Computed properties of CsCaP (P4/nmm)

The starting structure is a calculated one, made by putting other elements into a structure from the Materials Project or the Crystallography Open Database and relaxing it with the learned potential PET-OMat.

We optimised the atoms and lattice with plane-wave r2SCAN in our DFT code, keeping the symmetry. We then ran the hybrid HSE06 (VASP) and PBEsol+SOC (GPAW) on the result. For comparison we relaxed it with PBEsol (our DFT code).

Computing times, on virtual CPUs of a shared AMD EPYC server
Method | k-points | One run
r2SCAN (our DFT code) | 6×6×4 | 28 s on 1 CPU
PBEsol (our DFT code) | 6×6×4 | 14 s on 1 CPU
PBEsol+SOC (GPAW) | 6×6×4 | not given
r2SCAN+D4 (our DFT code) | 6×6×4 | 27 s on 1 CPU
SCAN0 (VASP) | 3×3×2 | not given
HSE06 (VASP) | 3×3×2 | not given
One run is the wall time to compute the 6-atom cell from scratch, at fixed geometry with those k-points, plus any analysis of its bands, orbitals and charges, which differs between methods.

The formation energy's elemental references include orthorhombic P.

The crystal is tetragonal (P4/nmm). Its primitive cell in POSCAR format:
CsCaP
1.0
-5.0827 0 0
0 -5.0827 0
0 0 8.1014
P Ca Cs
2 2 2
Direct
0.5 0 0.8279
0 0.5 0.1721
0 0 0
0.5 0.5 0
0.5 0 0.3745
0 0.5 0.6255

At 0 K, r2SCAN finds no imaginary vibration at the zone centre.

Property | r2SCAN | HSE06 | PBEsol | PBEsol+SOC
Band gap (eV) | 1.91 | 2.40 | 1.54 | 1.60
Formation energy (eV/atom) | −0.992 | n/a | −0.833 | n/a
Volume per atom (Å³) | 34.88 | n/a | 33.42 | n/a
Mean static permittivity | 11.5 | n/a | 12.9 | n/a
Bulk modulus (GPa) | n/a | n/a | 24 | n/a
Harmonic-mean electron mass (m_e) | 0.561 | n/a | 0.523 | 0.539
Harmonic-mean hole mass (m_e) | 1.24 | n/a | 1.01 | 1.09
Mean electronic permittivity | 5.25 | n/a | 6.04 | n/a

In r2SCAN the gap is indirect; the valence edge is mainly P p. Local-orbital optB88-vdW in the program SIESTA disagrees on the harmonic-mean electron mass, giving 0.331 m_e. SCAN0 typically makes a semiconductor's gap 0.7 eV too wide. The hybrid SCAN0 in the program VASP disagrees on the band gap, giving 3.18 eV.